Relaxed structures: HfZrO4

In HfZrO4, one Zr atom in 4 was replaced by Y, La or Ta. All runs used one cell of 24 atoms, in which the atoms and the lattice relaxed.

Y substituting for Zr in HfZrO4 (Pban), 1 in 4, spin-polarized, relaxed in PBEsol (VASP):
{"group": "F222", "cell": {"a": 10.188, "b": 10.224, "c": 10.301}, "sites": [["Hf", "8h", 0.25, 0.25, 0.5024], ["Hf", "8i", 0.25, 0.0025, 0.25], ["O", "16k", 0.1148, 0.1105, 0.3528], ["O", "16k", 0.1255, 0.1207, 0.8502], ["O", "16k", 0.1267, 0.1327, 0.6009], ["O", "16k", 0.1349, 0.138, 0.112], ["Y", "4a", 0, 0, 0], ["Zr", "4b", 0, 0, 0.5], ["Zr", "8j", 0.0007, 0.25, 0.25]]}

La substituting for Zr in HfZrO4 (Pban), 1 in 4, spin-polarized, relaxed in PBEsol (VASP):
{"group": "F222", "cell": {"a": 10.258, "b": 10.299, "c": 10.442}, "sites": [["Hf", "8h", 0.25, 0.25, 0.5069], ["Hf", "8i", 0.25, 0.0056, 0.25], ["La", "4a", 0, 0, 0], ["O", "16k", 0.111, 0.1056, 0.3496], ["O", "16k", 0.1239, 0.1346, 0.5973], ["O", "16k", 0.1299, 0.1234, 0.8467], ["O", "16k", 0.14, 0.1439, 0.1158], ["Zr", "4b", 0, 0, 0.5], ["Zr", "8j", 0.0016, 0.25, 0.25]]}

Ta substituting for Zr in HfZrO4 (Pban), 1 in 4, spin-polarized, relaxed in PBEsol (VASP):
{"group": "F222", "cell": {"a": 10.089, "b": 10.138, "c": 10.169}, "sites": [["Hf", "8h", 0.25, 0.25, 0.5001], ["Hf", "8j", 0.0028, 0.25, 0.25], ["O", "16k", 0.1247, 0.1388, 0.1405], ["O", "16k", 0.1266, 0.1414, 0.6431], ["O", "16k", 0.1296, 0.1125, 0.3922], ["O", "16k", 0.1321, 0.1074, 0.897], ["Ta", "4a", 0, 0, 0], ["Zr", "4b", 0, 0, 0.5], ["Zr", "8i", 0.25, 0.0008, 0.75]]}
